Relaxed structures: W2Mo5Co

In W2Mo5Co, every W atom was replaced by Ti, Nb or Ta. Each began in the structure of W2Mo5Co, and the atoms and the lattice relaxed within its symmetry.

W2Mo5Co (Pmmm), spin-polarized, unstable to distortion according to a learned potential, relaxed in PBEsol:
{"group": "Pmmm", "cell": {"a": 3.142, "b": 4.366, "c": 8.663}, "sites": [["Co", "1e", 0, 0.5, 0], ["Mo", "1b", 0.5, 0, 0], ["Mo", "1d", 0.5, 0, 0.5], ["Mo", "1g", 0, 0.5, 0.5], ["Mo", "2q", 0, 0, 0.2411], ["W", "2t", 0.5, 0.5, 0.245]]}

W2Mo5Co (Pmmm), spin-polarized, unstable to distortion according to a learned potential, relaxed in HSE06:
{"group": "Pmmm", "cell": {"a": 3.144, "b": 4.392, "c": 8.753}, "sites": [["Co", "1e", 0, 0.5, 0], ["Mo", "1b", 0.5, 0, 0], ["Mo", "1d", 0.5, 0, 0.5], ["Mo", "1g", 0, 0.5, 0.5], ["Mo", "2q", 0, 0, 0.244], ["W", "2t", 0.5, 0.5, 0.2472]]}

W2Mo5Co (Pmmm), spin-polarized, unstable to distortion according to a learned potential, relaxed in HISS:
{"group": "Pmmm", "cell": {"a": 3.146, "b": 4.386, "c": 8.725}, "sites": [["Co", "1e", 0, 0.5, 0], ["Mo", "1b", 0.5, 0, 0], ["Mo", "1d", 0.5, 0, 0.5], ["Mo", "1g", 0, 0.5, 0.5], ["Mo", "2q", 0, 0, 0.2443], ["W", "2t", 0.5, 0.5, 0.2469]]}

Ti2Mo5Co (Pmmm), spin-polarized, relaxed in HSE06:
{"group": "Pmmm", "cell": {"a": 3.132, "b": 4.378, "c": 8.732}, "sites": [["Co", "1e", 0, 0.5, 0], ["Mo", "1b", 0.5, 0, 0], ["Mo", "1d", 0.5, 0, 0.5], ["Mo", "1g", 0, 0.5, 0.5], ["Mo", "2q", 0, 0, 0.2426], ["Ti", "2t", 0.5, 0.5, 0.2418]]}

Nb2Mo5Co (Pmmm), spin-polarized, relaxed in PBEsol:
{"group": "Pmmm", "cell": {"a": 3.159, "b": 4.414, "c": 8.753}, "sites": [["Co", "1e", 0, 0.5, 0], ["Mo", "1b", 0.5, 0, 0], ["Mo", "1d", 0.5, 0, 0.5], ["Mo", "1g", 0, 0.5, 0.5], ["Mo", "2q", 0, 0, 0.2419], ["Nb", "2t", 0.5, 0.5, 0.2438]]}

Nb2Mo5Co (Pmmm), spin-polarized, relaxed in HSE06:
{"group": "Pmmm", "cell": {"a": 3.17, "b": 4.431, "c": 8.844}, "sites": [["Co", "1e", 0, 0.5, 0], ["Mo", "1b", 0.5, 0, 0], ["Mo", "1d", 0.5, 0, 0.5], ["Mo", "1g", 0, 0.5, 0.5], ["Mo", "2q", 0, 0, 0.2433], ["Nb", "2t", 0.5, 0.5, 0.2462]]}

Nb2Mo5Co (Pmmm), spin-polarized, relaxed in HISS:
{"group": "Pmmm", "cell": {"a": 3.168, "b": 4.429, "c": 8.833}, "sites": [["Co", "1e", 0, 0.5, 0], ["Mo", "1b", 0.5, 0, 0], ["Mo", "1d", 0.5, 0, 0.5], ["Mo", "1g", 0, 0.5, 0.5], ["Mo", "2q", 0, 0, 0.2434], ["Nb", "2t", 0.5, 0.5, 0.2462]]}

Ta2Mo5Co (Pmmm), spin-polarized, relaxed in PBEsol:
{"group": "Pmmm", "cell": {"a": 3.163, "b": 4.422, "c": 8.734}, "sites": [["Co", "1e", 0, 0.5, 0], ["Mo", "1b", 0.5, 0, 0], ["Mo", "1d", 0.5, 0, 0.5], ["Mo", "1g", 0, 0.5, 0.5], ["Mo", "2q", 0, 0, 0.2415], ["Ta", "2t", 0.5, 0.5, 0.2428]]}

Ta2Mo5Co (Pmmm), spin-polarized, relaxed in HSE06:
{"group": "Pmmm", "cell": {"a": 3.177, "b": 4.435, "c": 8.838}, "sites": [["Co", "1e", 0, 0.5, 0], ["Mo", "1b", 0.5, 0, 0], ["Mo", "1d", 0.5, 0, 0.5], ["Mo", "1g", 0, 0.5, 0.5], ["Mo", "2q", 0, 0, 0.2425], ["Ta", "2t", 0.5, 0.5, 0.2453]]}

Ta2Mo5Co (Pmmm), spin-polarized, relaxed in HISS:
{"group": "Pmmm", "cell": {"a": 3.173, "b": 4.433, "c": 8.827}, "sites": [["Co", "1e", 0, 0.5, 0], ["Mo", "1b", 0.5, 0, 0], ["Mo", "1d", 0.5, 0, 0.5], ["Mo", "1g", 0, 0.5, 0.5], ["Mo", "2q", 0, 0, 0.2427], ["Ta", "2t", 0.5, 0.5, 0.2454]]}

Ta2Mo5Co (Pmmm), held on the lattice of W2Mo5Co, spin-polarized, relaxed in r2SCAN:
{"group": "Pmmm", "cell": {"a": 3.159, "b": 4.394, "c": 8.765}, "sites": [["Co", "1e", 0, 0.5, 0], ["Mo", "1b", 0.5, 0, 0], ["Mo", "1d", 0.5, 0, 0.5], ["Mo", "1g", 0, 0.5, 0.5], ["Mo", "2q", 0, 0, 0.2419], ["Ta", "2t", 0.5, 0.5, 0.2435]]}

Ta2Mo5Co (Pmmm), held on the lattice of W2Mo5Co, spin-polarized, relaxed in PBEsol:
{"group": "Pmmm", "cell": {"a": 3.142, "b": 4.366, "c": 8.663}, "sites": [["Co", "1e", 0, 0.5, 0], ["Mo", "1b", 0.5, 0, 0], ["Mo", "1d", 0.5, 0, 0.5], ["Mo", "1g", 0, 0.5, 0.5], ["Mo", "2q", 0, 0, 0.2414], ["Ta", "2t", 0.5, 0.5, 0.2424]]}

Ta2Mo5Co (Pmmm), held on the lattice of W2Mo5Co, spin-polarized, relaxed in HSE06:
{"group": "Pmmm", "cell": {"a": 3.144, "b": 4.392, "c": 8.752}, "sites": [["Co", "1e", 0, 0.5, 0], ["Mo", "1b", 0.5, 0, 0], ["Mo", "1d", 0.5, 0, 0.5], ["Mo", "1g", 0, 0.5, 0.5], ["Mo", "2q", 0, 0, 0.2425], ["Ta", "2t", 0.5, 0.5, 0.2448]]}

Ta2Mo5Co (Pmmm), held on the lattice of W2Mo5Co, spin-polarized, relaxed in HISS:
{"group": "Pmmm", "cell": {"a": 3.146, "b": 4.387, "c": 8.725}, "sites": [["Co", "1e", 0, 0.5, 0], ["Mo", "1b", 0.5, 0, 0], ["Mo", "1d", 0.5, 0, 0.5], ["Mo", "1g", 0, 0.5, 0.5], ["Mo", "2q", 0, 0, 0.2426], ["Ta", "2t", 0.5, 0.5, 0.2448]]}
